Relaxed structures: Cs2SnBr3I3

Biaxial strain was applied to Cs2SnBr3I3 in the (11-20) plane. Positive strain is tensile. Indices refer to the conventional cell of the ordered crystal (R3m). On the cubic axes of the simpler crystal in which Br and I aren't told apart, (11-20) is of the type {110}. The atoms and the rest of the lattice relaxed, so that the only stress is the imposed one.

Cs2SnBr3I3 (R3m), -2% biaxial strain in the (11-20) plane, relaxed in r2SCAN (VASP):
{"group": "Cm", "cell": {"a": 13.649, "b": 8.291, "c": 7.912, "beta": 124.47}, "sites": [["Br", "2a", 0.2632, 0.5, 0.7705], ["Br", "4b", 0.4963, 0.2745, 0.2372], ["Cs", "2a", 0.2456, 0.5, 0.2503], ["Cs", "2a", 0.2511, 0, 0.7513], ["I", "2a", 0.2518, 0, 0.2521], ["I", "4b", 0.4991, 0.2539, 0.7493], ["Sn", "2a", 0.4974, 0.5, 0.0026]]}

Cs2SnBr3I3 (R3m), -2% biaxial strain in the (11-20) plane, relaxed in PBEsol (VASP):
{"group": "Cm", "cell": {"a": 13.383, "b": 8.139, "c": 7.758, "beta": 124.45}, "sites": [["Br", "2a", 0.2592, 0.5, 0.7661], ["Br", "4b", 0.4962, 0.2711, 0.241], ["Cs", "2a", 0.2459, 0.5, 0.2505], ["Cs", "2a", 0.251, 0, 0.7512], ["I", "2a", 0.2556, 0, 0.256], ["I", "4b", 0.4992, 0.2501, 0.7459], ["Sn", "2a", 0.4974, 0.5, 0.0024]]}

Cs2SnBr3I3 (R3m), -1% biaxial strain in the (11-20) plane, relaxed in r2SCAN (VASP):
{"group": "Cm", "cell": {"a": 13.789, "b": 8.224, "c": 7.993, "beta": 124.47}, "sites": [["Br", "2a", 0.2653, 0.5, 0.7729], ["Br", "4b", 0.4962, 0.2728, 0.235], ["Cs", "2a", 0.2472, 0.5, 0.251], ["Cs", "2a", 0.2502, 0, 0.7507], ["I", "2a", 0.2495, 0, 0.2506], ["I", "4b", 0.4991, 0.2526, 0.751], ["Sn", "2a", 0.4973, 0.5, 0.0027]]}

Cs2SnBr3I3 (R3m), -1% biaxial strain in the (11-20) plane, relaxed in PBEsol (VASP):
{"group": "Cm", "cell": {"a": 13.519, "b": 8.067, "c": 7.837, "beta": 124.45}, "sites": [["Br", "2a", 0.2614, 0.5, 0.7687], ["Br", "4b", 0.4961, 0.2691, 0.2388], ["Cs", "2a", 0.2475, 0.5, 0.251], ["Cs", "2a", 0.2501, 0, 0.7508], ["I", "2a", 0.2533, 0, 0.2546], ["I", "4b", 0.4991, 0.2488, 0.7474], ["Sn", "2a", 0.4974, 0.5, 0.0025]]}

Cs2SnBr3I3 (R3m), +1% biaxial strain in the (11-20) plane, relaxed in r2SCAN (VASP):
{"group": "Cm", "cell": {"a": 14.067, "b": 8.122, "c": 8.154, "beta": 124.47}, "sites": [["Br", "2a", 0.2692, 0.5, 0.7774], ["Br", "4b", 0.4957, 0.27, 0.2303], ["Cs", "2a", 0.249, 0, 0.7509], ["Cs", "2a", 0.2502, 0.5, 0.2513], ["I", "2a", 0.2453, 0, 0.2484], ["I", "4b", 0.499, 0.2509, 0.7544], ["Sn", "2a", 0.4971, 0.5, 0.0028]]}

Cs2SnBr3I3 (R3m), +1% biaxial strain in the (11-20) plane, relaxed in PBEsol (VASP):
{"group": "Cm", "cell": {"a": 13.793, "b": 7.964, "c": 7.995, "beta": 124.45}, "sites": [["Br", "2a", 0.2654, 0.5, 0.7742], ["Br", "4b", 0.4958, 0.2661, 0.2343], ["Cs", "2a", 0.2488, 0, 0.7506], ["Cs", "2a", 0.2504, 0.5, 0.2508], ["I", "2a", 0.249, 0, 0.2519], ["I", "4b", 0.4988, 0.2471, 0.7505], ["Sn", "2a", 0.4972, 0.5, 0.0029]]}

Cs2SnBr3I3 (R3m), +2% biaxial strain in the (11-20) plane, relaxed in r2SCAN (VASP):
{"group": "Cm", "cell": {"a": 14.206, "b": 8.082, "c": 8.235, "beta": 124.47}, "sites": [["Br", "2a", 0.2288, 0, 0.2173], ["Br", "4b", 0.0032, 0.2312, 0.7704], ["Cs", "2a", 0.2487, 0, 0.75], ["Cs", "2a", 0.2525, 0.5, 0.251], ["I", "2a", 0.2565, 0.5, 0.7548], ["I", "4b", 0.0022, 0.2497, 0.2446], ["Sn", "2a", 0.0028, 0, 0.9967]]}

Cs2SnBr3I3 (R3m), +2% biaxial strain in the (11-20) plane, relaxed in PBEsol (VASP):
{"group": "Cm", "cell": {"a": 13.929, "b": 7.923, "c": 8.074, "beta": 124.45}, "sites": [["Br", "2a", 0.2328, 0, 0.2235], ["Br", "4b", 0.0046, 0.2352, 0.7683], ["Cs", "2a", 0.2482, 0, 0.7499], ["Cs", "2a", 0.2512, 0.5, 0.2484], ["I", "2a", 0.2532, 0.5, 0.749], ["I", "4b", 0.0013, 0.2535, 0.2477], ["Sn", "2a", 0.003, 0, 0.9971]]}

Cs2SnBr3I3 (R3m), +2% biaxial strain in the (11-20) plane, other dimensions held, relaxed in r2SCAN (VASP):
{"group": "Cm", "cell": {"a": 14.206, "b": 8.168, "c": 8.235, "beta": 124.47}, "sites": [["Br", "2a", 0.2287, 0, 0.2172], ["Br", "4b", 0.0033, 0.2288, 0.7703], ["Cs", "2a", 0.2487, 0, 0.7513], ["Cs", "2a", 0.2519, 0.5, 0.2505], ["I", "2a", 0.2566, 0.5, 0.7549], ["I", "4b", 0.0023, 0.2481, 0.2444], ["Sn", "2a", 0.0029, 0, 0.9966]]}

Cs2SnBr3I3 (R3m), +2% biaxial strain in the (11-20) plane, other dimensions held, relaxed in PBEsol (VASP):
{"group": "Cm", "cell": {"a": 13.929, "b": 8.01, "c": 8.074, "beta": 124.45}, "sites": [["Br", "2a", 0.2327, 0, 0.2237], ["Br", "4b", 0.0047, 0.2326, 0.7682], ["Cs", "2a", 0.2481, 0, 0.7505], ["Cs", "2a", 0.2509, 0.5, 0.2483], ["I", "2a", 0.2532, 0.5, 0.7492], ["I", "4b", 0.0014, 0.2519, 0.2473], ["Sn", "2a", 0.003, 0, 0.9972]]}
